Relaxed structures: CaMgIn

Hydrostatic pressure was applied to CaMgIn. The atoms and the lattice relaxed at each pressure.

CaMgIn (P4/nmm), relaxed in MS-PBEl (VASP):
{"group": "P4/nmm", "origin": 2, "cell": {"a": 4.56, "c": 8.318}, "sites": [["Ca", "2c", 0.25, 0.25, 0.6539], ["In", "2c", 0.25, 0.25, 0.2419], ["Mg", "2a", 0.25, 0.75, 0]]}

CaMgIn (P4/nmm), relaxed in r2SCAN+SOC (our DFT code):
{"group": "P4/nmm", "origin": 2, "cell": {"a": 4.488, "c": 8.289}, "sites": [["Ca", "2c", 0.25, 0.25, 0.6525], ["In", "2c", 0.25, 0.25, 0.2447], ["Mg", "2a", 0.25, 0.75, 0]]}

CaMgIn (P4/nmm), relaxed in HSE06 (our DFT code):
{"group": "P4/nmm", "origin": 2, "cell": {"a": 4.511, "c": 8.326}, "sites": [["Ca", "2c", 0.25, 0.25, 0.6505], ["In", "2c", 0.25, 0.25, 0.2436], ["Mg", "2a", 0.25, 0.75, 0]]}

CaMgIn (P4/nmm), relaxed in LDA (CP2K):
{"group": "P4/nmm", "origin": 2, "cell": {"a": 4.402, "c": 8.126}, "sites": [["Ca", "2c", 0.25, 0.25, 0.6508], ["In", "2c", 0.25, 0.25, 0.2486], ["Mg", "2a", 0.25, 0.75, 0]]}

CaMgIn (P4/nmm), at 1 GPa, relaxed in r2SCAN (our DFT code):
{"group": "P4/nmm", "origin": 2, "cell": {"a": 4.446, "c": 8.241}, "sites": [["Ca", "2c", 0.25, 0.25, 0.6514], ["In", "2c", 0.25, 0.25, 0.2454], ["Mg", "2a", 0.25, 0.75, 0]]}

CaMgIn (P4/nmm), at 1 GPa, relaxed in PBEsol (our DFT code):
{"group": "P4/nmm", "origin": 2, "cell": {"a": 4.405, "c": 8.179}, "sites": [["Ca", "2c", 0.25, 0.25, 0.6501], ["In", "2c", 0.25, 0.25, 0.2471], ["Mg", "2a", 0.25, 0.75, 0]]}

CaMgIn (P4/nmm), at 1 GPa, relaxed in r2SCAN+SOC (our DFT code):
{"group": "P4/nmm", "origin": 2, "cell": {"a": 4.446, "c": 8.233}, "sites": [["Ca", "2c", 0.25, 0.25, 0.6515], ["In", "2c", 0.25, 0.25, 0.2453], ["Mg", "2a", 0.25, 0.75, 0]]}

CaMgIn (P4/nmm), at 1 GPa, relaxed in HSE06 (our DFT code):
{"group": "P4/nmm", "origin": 2, "cell": {"a": 4.468, "c": 8.263}, "sites": [["Ca", "2c", 0.25, 0.25, 0.6498], ["In", "2c", 0.25, 0.25, 0.2443], ["Mg", "2a", 0.25, 0.75, 0]]}

CaMgIn (P4/nmm), at 1 GPa, relaxed in LDA (CP2K):
{"group": "P4/nmm", "origin": 2, "cell": {"a": 4.365, "c": 8.07}, "sites": [["Ca", "2c", 0.25, 0.25, 0.6502], ["In", "2c", 0.25, 0.25, 0.2491], ["Mg", "2a", 0.25, 0.75, 0]]}

CaMgIn (P4/nmm), at 2 GPa, relaxed in r2SCAN (our DFT code):
{"group": "P4/nmm", "origin": 2, "cell": {"a": 4.411, "c": 8.185}, "sites": [["Ca", "2c", 0.25, 0.25, 0.6508], ["In", "2c", 0.25, 0.25, 0.2459], ["Mg", "2a", 0.25, 0.75, 0]]}

CaMgIn (P4/nmm), at 2 GPa, relaxed in PBEsol (our DFT code):
{"group": "P4/nmm", "origin": 2, "cell": {"a": 4.37, "c": 8.124}, "sites": [["Ca", "2c", 0.25, 0.25, 0.6496], ["In", "2c", 0.25, 0.25, 0.2475], ["Mg", "2a", 0.25, 0.75, 0]]}

CaMgIn (P4/nmm), at 2 GPa, relaxed in r2SCAN+SOC (our DFT code):
{"group": "P4/nmm", "origin": 2, "cell": {"a": 4.41, "c": 8.18}, "sites": [["Ca", "2c", 0.25, 0.25, 0.6508], ["In", "2c", 0.25, 0.25, 0.2458], ["Mg", "2a", 0.25, 0.75, 0]]}

CaMgIn (P4/nmm), at 2 GPa, relaxed in HSE06 (our DFT code):
{"group": "P4/nmm", "origin": 2, "cell": {"a": 4.431, "c": 8.206}, "sites": [["Ca", "2c", 0.25, 0.25, 0.6492], ["In", "2c", 0.25, 0.25, 0.2448], ["Mg", "2a", 0.25, 0.75, 0]]}

CaMgIn (P4/nmm), at 2 GPa, relaxed in LDA (CP2K):
{"group": "P4/nmm", "origin": 2, "cell": {"a": 4.332, "c": 8.02}, "sites": [["Ca", "2c", 0.25, 0.25, 0.6497], ["In", "2c", 0.25, 0.25, 0.2494], ["Mg", "2a", 0.25, 0.75, 0]]}

CaMgIn (P4/nmm), at 3 GPa, relaxed in r2SCAN (our DFT code):
{"group": "P4/nmm", "origin": 2, "cell": {"a": 4.378, "c": 8.135}, "sites": [["Ca", "2c", 0.25, 0.25, 0.6502], ["In", "2c", 0.25, 0.25, 0.2463], ["Mg", "2a", 0.25, 0.75, 0]]}

CaMgIn (P4/nmm), at 3 GPa, relaxed in PBEsol (our DFT code):
{"group": "P4/nmm", "origin": 2, "cell": {"a": 4.339, "c": 8.069}, "sites": [["Ca", "2c", 0.25, 0.25, 0.6492], ["In", "2c", 0.25, 0.25, 0.2479], ["Mg", "2a", 0.25, 0.75, 0]]}

CaMgIn (P4/nmm), at 3 GPa, relaxed in r2SCAN+SOC (our DFT code):
{"group": "P4/nmm", "origin": 2, "cell": {"a": 4.377, "c": 8.131}, "sites": [["Ca", "2c", 0.25, 0.25, 0.6502], ["In", "2c", 0.25, 0.25, 0.2462], ["Mg", "2a", 0.25, 0.75, 0]]}

CaMgIn (P4/nmm), at 3 GPa, relaxed in HSE06 (our DFT code):
{"group": "P4/nmm", "origin": 2, "cell": {"a": 4.397, "c": 8.153}, "sites": [["Ca", "2c", 0.25, 0.25, 0.6488], ["In", "2c", 0.25, 0.25, 0.2452], ["Mg", "2a", 0.25, 0.75, 0]]}

CaMgIn (P4/nmm), at 3 GPa, relaxed in LDA (CP2K):
{"group": "P4/nmm", "origin": 2, "cell": {"a": 4.302, "c": 7.975}, "sites": [["Ca", "2c", 0.25, 0.25, 0.6492], ["In", "2c", 0.25, 0.25, 0.2497], ["Mg", "2a", 0.25, 0.75, 0]]}

CaMgIn (P4/nmm), at 4 GPa, relaxed in r2SCAN (our DFT code):
{"group": "P4/nmm", "origin": 2, "cell": {"a": 4.349, "c": 8.087}, "sites": [["Ca", "2c", 0.25, 0.25, 0.6497], ["In", "2c", 0.25, 0.25, 0.2466], ["Mg", "2a", 0.25, 0.75, 0]]}

CaMgIn (P4/nmm), at 4 GPa, relaxed in PBEsol (our DFT code):
{"group": "P4/nmm", "origin": 2, "cell": {"a": 4.309, "c": 8.026}, "sites": [["Ca", "2c", 0.25, 0.25, 0.6487], ["In", "2c", 0.25, 0.25, 0.2483], ["Mg", "2a", 0.25, 0.75, 0]]}

CaMgIn (P4/nmm), at 4 GPa, relaxed in MS-PBEl (VASP):
{"group": "P4/nmm", "origin": 2, "cell": {"a": 4.376, "c": 8.165}, "sites": [["Ca", "2c", 0.25, 0.25, 0.6486], ["In", "2c", 0.25, 0.25, 0.2459], ["Mg", "2a", 0.25, 0.75, 0]]}

CaMgIn (P4/nmm), at 4 GPa, relaxed in r2SCAN+SOC (our DFT code):
{"group": "P4/nmm", "origin": 2, "cell": {"a": 4.347, "c": 8.085}, "sites": [["Ca", "2c", 0.25, 0.25, 0.6497], ["In", "2c", 0.25, 0.25, 0.2465], ["Mg", "2a", 0.25, 0.75, 0]]}

CaMgIn (P4/nmm), at 4 GPa, relaxed in HSE06 (our DFT code):
{"group": "P4/nmm", "origin": 2, "cell": {"a": 4.365, "c": 8.107}, "sites": [["Ca", "2c", 0.25, 0.25, 0.6484], ["In", "2c", 0.25, 0.25, 0.2456], ["Mg", "2a", 0.25, 0.75, 0]]}

CaMgIn (P4/nmm), at 4 GPa, relaxed in LDA (CP2K):
{"group": "P4/nmm", "origin": 2, "cell": {"a": 4.274, "c": 7.931}, "sites": [["Ca", "2c", 0.25, 0.25, 0.6488], ["In", "2c", 0.25, 0.25, 0.25], ["Mg", "2a", 0.25, 0.75, 0]]}
